Relaxed structures: Cd5STe4

One point defect at a time was put into Cd5STe4: Cd vacancy (site 2 of 3); Te vacancy (site 2 of 2); Te interstitial. The perfect cell has 30 atoms. Its lattice was held, and the atoms relaxed.

A neutral Cd vacancy (site 2 of 3) in Cd5STe4 (I-4m2), 30-atom cell, relaxed in r2SCAN:
29
Lattice="4.5561 4.5561 0 9.1122 -4.5561 0 2.2781 2.2781 -15.9234" pbc="T T T"
Cd 9.106 -0.091 -15.825
Cd 4.556 4.556 -15.779
Cd 9.118 4.647 -15.825
Te 9.112 2.278 -14.222
Te 4.364 2.292 -14.097
Te 13.86 2.264 -14.097
Cd 11.467 2.186 -12.559
Cd 6.758 2.37 -12.559
Te 11.402 -0.216 -11.061
Te 6.822 4.772 -11.061
Te 6.834 0 -10.941
Cd 4.556 4.556 -9.377
Cd 4.473 -0.008 -9.331
Cd 9.195 0.008 -9.331
S 9.111 -2.28 -8.008
S 4.558 2.28 -8.008
S 9.112 2.278 -8.007
Cd 2.278 2.278 -6.727
Cd 6.826 2.275 -6.73
Cd 11.398 2.281 -6.73
Te 2.277 -0.004 -5.017
Te 6.834 0 -5.02
Te 11.392 0.004 -5.017
Cd 4.559 0.003 -3.331
Cd 9.109 -0.003 -3.331
Cd 4.556 4.556 -3.313
Te 9.12 -2.269 -1.618
Te 4.548 2.269 -1.618
Te 9.112 2.278 -1.624

A neutral Cd vacancy (site 2 of 3) in Cd5STe4 (I-4m2), 30-atom cell, relaxed in PBEsol:
29
Lattice="4.5083 4.5083 0 9.0166 -4.5083 0 2.2541 2.2541 -15.7754" pbc="T T T"
Cd 9.019 -0.107 -15.652
Cd 9.015 4.615 -15.652
Cd 4.508 4.508 -15.587
Te 9.017 2.254 -14.082
Te 13.782 2.238 -13.906
Te 4.251 2.27 -13.906
Cd 11.356 2.153 -12.447
Cd 6.677 2.355 -12.447
Te 11.286 -0.272 -11.027
Te 6.747 4.781 -11.027
Te 6.762 0 -10.86
Cd 4.409 -0.007 -9.279
Cd 9.116 0.007 -9.279
Cd 4.508 4.508 -9.333
S 9.016 -2.26 -7.957
S 4.509 2.26 -7.957
S 9.017 2.254 -7.957
Cd 6.754 2.249 -6.674
Cd 2.254 2.254 -6.669
Cd 11.279 2.259 -6.674
Te 2.253 -0.006 -4.964
Te 6.762 0 -4.966
Te 11.272 0.006 -4.964
Cd 4.512 -0.001 -3.284
Cd 9.013 0.001 -3.284
Cd 4.508 4.508 -3.266
Te 9.034 -2.243 -1.579
Te 4.491 2.243 -1.579
Te 9.017 2.254 -1.578

A neutral Te vacancy (site 2 of 2) in Cd5STe4 (I-4m2), 30-atom cell, relaxed in r2SCAN:
29
Lattice="4.5561 4.5561 0 9.1122 -4.5561 0 2.2781 2.2781 -15.9234" pbc="T T T"
Te 4.565 2.333 -14.324
Te 9.1 2.318 -14.273
Te 13.644 2.397 -14.281
Cd 11.405 -2.251 -12.608
Cd 6.81 2.258 -12.564
Cd 11.375 2.287 -12.553
Te 6.76 4.558 -10.877
Te 6.869 -0.016 -10.798
Te 11.427 -0.009 -10.843
Cd 4.493 -0.016 -9.234
Cd 9.202 -0.186 -9.114
Cd 4.534 4.491 -9.055
S 9.111 2.226 -7.921
S 4.461 2.181 -7.763
S 9.214 -2.396 -7.675
Cd 6.829 1.797 -6.935
Cd 11.385 2.233 -6.529
Cd 2.243 1.882 -5.993
Te 6.608 -0.016 -4.861
Te 11.56 -0.043 -4.876
Cd 3.737 0.318 -3.734
Cd 5.134 4.765 -3.603
Cd 9.117 0.151 -3.323
Te 4.581 2.436 -1.882
Te 9.007 2.577 -1.877
Te 9.141 -2.199 -1.734
Cd 6.751 -2.183 -0.156
Cd 11.461 -2.134 -0.082
Cd 6.809 2.283 -0.105

A neutral Te vacancy (site 2 of 2) in Cd5STe4 (I-4m2), 30-atom cell, relaxed in PBEsol:
29
Lattice="4.5083 4.5083 0 9.0166 -4.5083 0 2.2541 2.2541 -15.7754" pbc="T T T"
Te 4.517 2.311 -14.203
Te 13.501 2.373 -14.152
Te 9.004 2.294 -14.146
Cd 11.287 -2.23 -12.495
Cd 6.736 2.233 -12.454
Cd 11.254 2.26 -12.439
Te 6.683 4.508 -10.78
Te 6.792 -0.016 -10.704
Te 11.304 -0.012 -10.745
Cd 4.442 -0.019 -9.145
Cd 9.096 -0.188 -9.031
Cd 4.483 4.441 -8.967
S 9.012 2.195 -7.847
S 4.4 2.152 -7.681
S 9.108 -2.372 -7.595
Cd 6.752 1.761 -6.855
Cd 11.251 2.198 -6.455
Cd 2.213 1.876 -5.937
Te 6.525 -0.029 -4.786
Te 11.46 -0.043 -4.8
Cd 3.704 0.327 -3.688
Cd 5.142 4.731 -3.607
Cd 9.025 0.151 -3.279
Te 4.536 2.436 -1.881
Te 8.915 2.565 -1.863
Te 9.047 -2.188 -1.727
Cd 6.685 -2.161 -0.158
Cd 11.342 -2.107 -0.091
Cd 6.733 2.258 -0.111

A neutral Te interstitial in Cd5STe4 (I-4m2), 30-atom cell, relaxed in r2SCAN:
31
Lattice="4.5561 4.5561 0 9.1122 -4.5561 0 2.2781 2.2781 -15.9234" pbc="T T T"
Cd 8.889 0.019 -15.79
Te 5.286 2.133 -15.386
Te 13.574 2.182 -14.31
Te 8.938 2.26 -14.066
Te 4.334 3.08 -13.017
Cd 11.333 2.128 -12.585
Cd 10.955 -2.46 -12.293
Cd 6.859 2.242 -12.073
Te 6.824 -0.198 -10.78
Te 11.197 0 -10.722
Te 6.839 4.577 -10.506
Cd 13.518 0.017 -9.13
Cd 4.643 0.037 -9.042
Cd 8.992 0.027 -9.01
S 9.027 -2.284 -7.852
S 4.527 2.313 -7.874
S 9.016 2.301 -7.827
Cd 11.346 -2.296 -6.714
Cd 6.746 2.328 -6.586
Cd 11.302 2.267 -6.625
Te 11.357 -0.034 -5.053
Te 6.743 0.001 -5.026
Te 2.26 0.057 -5.011
Cd 9.067 -0.053 -3.478
Cd 13.646 0.183 -3.438
Cd 4.499 -0.095 -3.33
Te 4.511 2.363 -1.966
Te 8.842 -2.207 -1.681
Te 9.045 2.14 -1.74
Cd 11.29 -2.164 -0.391
Cd 6.573 1.918 -0.162

A neutral Te interstitial in Cd5STe4 (I-4m2), 30-atom cell, relaxed in PBEsol:
31
Lattice="4.5083 4.5083 0 9.0166 -4.5083 0 2.2541 2.2541 -15.7754" pbc="T T T"
Cd 8.788 0.005 -15.635
Te 5.297 2.11 -15.244
Te 13.415 2.133 -14.188
Te 8.817 2.222 -13.926
Te 4.282 3.116 -12.901
Cd 11.197 2.092 -12.479
Cd 10.858 -2.472 -12.225
Cd 6.749 2.184 -11.963
Te 6.761 -0.226 -10.679
Te 11.095 -0.032 -10.653
Te 6.783 4.512 -10.429
Cd 13.388 0.028 -9.067
Cd 4.602 0.043 -8.959
Cd 8.919 0.034 -8.939
S 8.939 -2.256 -7.785
S 4.484 2.3 -7.807
S 8.927 2.279 -7.754
Cd 11.232 -2.268 -6.65
Cd 11.192 2.249 -6.557
Cd 6.678 2.306 -6.52
Te 6.671 0.007 -4.967
Te 11.242 -0.031 -4.997
Te 2.253 0.061 -4.956
Cd 8.975 -0.027 -3.435
Cd 13.514 0.19 -3.407
Cd 4.46 -0.079 -3.273
Te 4.453 2.357 -1.929
Te 8.722 -2.174 -1.672
Te 8.922 2.133 -1.694
Cd 11.141 -2.172 -0.392
Cd 6.472 1.918 -0.116
